Crystal record: Ca2Ir2GaSi (P4mm)

The starting structure is a calculated one from the Open Quantum Materials Database.

Method
Structure relaxed by r2SCAN in our DFT code. Relaxed separately: PBEsol (our DFT code).

Computing times, on virtual CPUs of a shared AMD EPYC server
Method | k-points | One run
r2SCAN (our DFT code) | 9×9×5 | 39 s on 1 CPU
PBEsol (our DFT code) | 9×9×5 | 38 s on 1 CPU
revTPSS (VASP) | 9×9×5 | not given
TM (VASP) | 9×9×5 | not given
HSE06 (our DFT code) | 9×9×5 | 70 s on 6 CPUs
One run is the wall time to compute the 6-atom cell from scratch, at fixed geometry with those k-points, plus any analysis of its bands, orbitals and charges, which differs between methods.

The plasma energy is the unscreened one, from the bands' slopes on the Fermi surface, which was sampled on a fine grid of its own, and not on the k-mesh. It is not the plasmon's energy, which is shifted by transitions between bands. Among metals that have been measured, Drude fits to optical data mostly come within 10% of such values for simple and noble metals. They are up to about 40% lower for transition metals and their compounds, and lower still for strongly correlated ones. The mean over directions is a root mean square. Spin-orbit coupling can matter with Ir: in tests on metals with 5d elements, it lowered the plasma energy by 5% typically and 17% at most. The resistivity is only the part that phonons cause in a perfect, ordered crystal, by the Boltzmann equation with harmonic phonons and no thermal expansion. In tests, half of 74 compounds measured 1.1 to 2 times r2SCAN's value, or 1.2 to 2.1 times PBEsol's, in part from their defects. A quarter measured more, carbides often several times as much, and a few about a third less than was computed. Spin-orbit coupling is left out, and can matter with Ir: in tests with Ta, W, Re, Ir and Pt, leaving it out put the resistivity 4 to 36% low. The mean over directions is the inverse of the mean conductivity, and is near a polycrystal's value.

Structure
The crystal is tetragonal (P4mm). Its primitive cell in POSCAR format:
Ca2Ir2GaSi
1.0
4.1987 0 0
0 4.1987 0
0 0 6.9314
Si Ca Ga Ir
1 2 1 2
Direct
0.5 0.5 0.8511
0 0 0.9977
0.5 0.5 0.3559
0 0 0.4775
0.5 0 0.6846
0 0.5 0.6846

Properties
Property | r2SCAN | PBEsol
Formation energy (eV/atom) | −0.794 | −0.717
Volume per atom (Å³) | 20.37 | 19.95
Resistivity from phonons at 300 K (mean over directions), in μΩ cm | 34.5 | 31.4
Drude plasma energy (mean over directions), in eV | 3.04 | 3.11

It has no band gap in r2SCAN. It has none in HSE06 either.

Stability
At 0 K, r2SCAN finds no imaginary vibration in a supercell of 108 atoms.